Computed properties of Ti6NbAl5 (P2/m)

Ti6NbAl5 was modelled from Ti6VAl5 (P2/m) by replacing V by Nb.

We optimised the atoms and lattice with plane-wave r2SCAN in VASP, keeping the symmetry. We then ran AM05 (VASP) on the result. For comparison we relaxed it with PBEsol (GPAW) and the machine-learned potential MACE-MPA-0.

Computing times, on virtual CPUs of a shared Intel Xeon server
Method | k-points | One run
r2SCAN (VASP) | 7×6×5 | not given
r2SCAN (GPAW) | 7×6×5 | 8 min on 8 CPUs
PBEsol (GPAW) | 7×6×5 | 3.1 min on 8 CPUs
AM05 (VASP) | 7×6×5 | not given
r2SCAN-L (VASP) | 7×6×5 | not given
MACE-MPA-0 | n/a | under 1 s on 1 CPU
One run is the wall time to compute the 12-atom cell from scratch, at fixed geometry with those k-points, plus any analysis of its bands, orbitals and charges, which differs between methods.

The density of states is a broadened average over interpolated bands, and can be 20% or more from the value at the Fermi level itself.

data_Ti6NbAl5
_symmetry_space_group_name_H-M 'P2/m'
_symmetry_Int_Tables_number 10
_cell_length_a 4.75
_cell_length_b 5.94
_cell_length_c 6.996
_cell_angle_alpha 90
_cell_angle_beta 96.66
_cell_angle_gamma 90
loop_
_atom_site_label
_atom_site_fract_x
_atom_site_fract_y
_atom_site_fract_z
Al1 0.5 0.5 0
Al2 0.1515 0 0.326
Al3 0.1556 0.5 0.3381
Ti1 0 0.2551 0
Ti2 0.6514 0.2503 0.3337
Nb1 0.5 0 0

Formation energy (eV/atom): r2SCAN gives −0.375, PBEsol gives −0.342, MACE-MPA-0 gives −0.340
Volume per atom (Å³): r2SCAN gives 16.34, PBEsol gives 16.02, MACE-MPA-0 gives 16.55
Bulk modulus (GPa): MACE-MPA-0 gives 127
Density of states within 0.4 eV of E_F (states/eV per atom): r2SCAN gives 0.77, PBEsol gives 0.84, AM05 gives 0.85

It has no band gap in r2SCAN, and the states at the Fermi level are mainly Ti d.

At 0 K, MACE-MPA-0 finds no imaginary vibration in a supercell of 48 atoms.